Relaxed structures: Ga3Al5As4Sb4

One point defect at a time was put into Ga3Al5As4Sb4: As-on-Al antisite (site 2 of 5); Ga vacancy (site 3 of 3); As vacancy (site 3 of 4). The perfect cell has 48 atoms. Its lattice was held, and the atoms relaxed.

A neutral As-on-Al antisite (site 2 of 5) in Ga3Al5As4Sb4 (P3m1), 48-atom cell, spin-polarized, relaxed in PBEsol (VASP):
{"group": "P31m", "cell": {"a": 7.232, "c": 27.537}, "sites": [["Al", "1a", 0, 0, 0.5085], ["Al", "2b", "1/3", "2/3", 0.2601], ["Al", "2b", "1/3", "2/3", 0.5099], ["Al", "3c", 0, 0.3327, 0.6258], ["Al", "3c", 0, 0.3333, 0.8745], ["Al", "3c", 0, 0.3339, 0.1227], ["As", "1a", 0, 0, 0.2592], ["As", "1a", 0, 0, 0.3551], ["As", "1a", 0, 0, 0.5983], ["As", "2b", "1/3", "2/3", 0.3494], ["As", "2b", "1/3", "2/3", 0.5993], ["As", "3c", 0, 0.3331, 0.9643], ["As", "3c", 0, 0.3331, 0.7155], ["Ga", "1a", 0, 0, 0.7428], ["Ga", "1a", 0, 0, 0.991], ["Ga", "2b", "1/3", "2/3", 0.7426], ["Ga", "2b", "1/3", "2/3", 0.9907], ["Ga", "3c", 0, 0.3358, 0.3774], ["Sb", "1a", 0, 0, 0.0877], ["Sb", "1a", 0, 0, 0.8387], ["Sb", "2b", "1/3", "2/3", 0.0872], ["Sb", "2b", "1/3", "2/3", 0.8387], ["Sb", "3c", 0, 0.335, 0.4733], ["Sb", "3c", 0, 0.3413, 0.2194]]}

A neutral Ga vacancy (site 3 of 3) in Ga3Al5As4Sb4 (P3m1), 48-atom cell, spin-polarized, relaxed in PBEsol (VASP):
{"group": "P31m", "cell": {"a": 7.232, "c": 27.537}, "sites": [["Al", "1a", 0, 0, 0.2587], ["Al", "1a", 0, 0, 0.5131], ["Al", "2b", "1/3", "2/3", 0.2597], ["Al", "2b", "1/3", "2/3", 0.5132], ["Al", "3c", 0, 0.2998, 0.8699], ["Al", "3c", 0, 0.3323, 0.6319], ["Al", "3c", 0, 0.3372, 0.1238], ["As", "1a", 0, 0, 0.3489], ["As", "1a", 0, 0, 0.6024], ["As", "2b", "1/3", "2/3", 0.3495], ["As", "2b", "1/3", "2/3", 0.6028], ["As", "3c", 0, 0.3255, 0.9606], ["As", "3c", 0, 0.3326, 0.7217], ["Ga", "1a", 0, 0, 0.9924], ["Ga", "2b", "1/3", "2/3", 0.7435], ["Ga", "2b", "1/3", "2/3", 0.9864], ["Ga", "3c", 0, 0.333, 0.3773], ["Sb", "1a", 0, 0, 0.0889], ["Sb", "1a", 0, 0, 0.8078], ["Sb", "2b", "1/3", "2/3", 0.0847], ["Sb", "2b", "1/3", "2/3", 0.8399], ["Sb", "3c", 0, 0.3333, 0.4742], ["Sb", "3c", 0, 0.3347, 0.221]]}

A neutral As vacancy (site 3 of 4) in Ga3Al5As4Sb4 (P3m1), 48-atom cell, relaxed in PBEsol (VASP):
47
Lattice="0 7.2319 0 -6.263 -3.6159 0 0 0 27.5373" pbc="T T T"
Sb -6.238 -1.181 2.407
Sb -2.054 -1.18 2.377
Sb -4.147 2.428 2.408
Al -4.143 -2.386 3.421
Al -6.242 1.229 3.429
Al -2.061 1.22 3.429
Sb -4.201 -2.424 6.111
Sb -2.113 1.192 6.106
Sb -0.026 4.808 6.106
Al -2.114 -1.219 7.152
Al -4.206 2.39 7.158
Al -0.035 2.397 7.157
As -4.23 2.367 9.639
As -0.064 2.383 9.638
As -2.134 5.998 9.628
Ga -2.145 1.164 10.435
Ga -4.229 4.789 10.364
Ga -0.064 4.789 10.435
Sb -4.261 4.77 13.009
Sb -2.177 1.13 13.116
Sb -0.108 4.777 13.116
Al -0.057 2.337 14.105
Al -4.266 2.394 14.103
Al -2.234 5.94 14.175
As -0.067 2.311 16.574
As -4.293 2.396 16.571
As -2.3 5.901 16.664
Al -2.194 1.127 17.254
Al -0.119 4.765 17.254
Al -4.365 4.706 17.747
As -6.155 1.199 19.695
As -2.044 1.309 19.695
Ga -5.941 -1.338 20.104
Ga -4.134 2.766 20.097
Ga -1.717 -0.986 20.518
Sb -6.142 -1.176 22.857
Sb -4.097 2.516 22.852
Sb -2.054 -1.177 23.112
Al -6.132 1.227 23.948
Al -2.014 1.322 23.948
Al -4.186 -2.408 24.081
As -4.118 -2.37 26.548
As -6.18 1.243 26.459
As -2.022 1.27 26.459
Ga -2.006 -1.151 27.221
Ga -6.211 -1.152 27.264
Ga -4.11 2.441 27.265
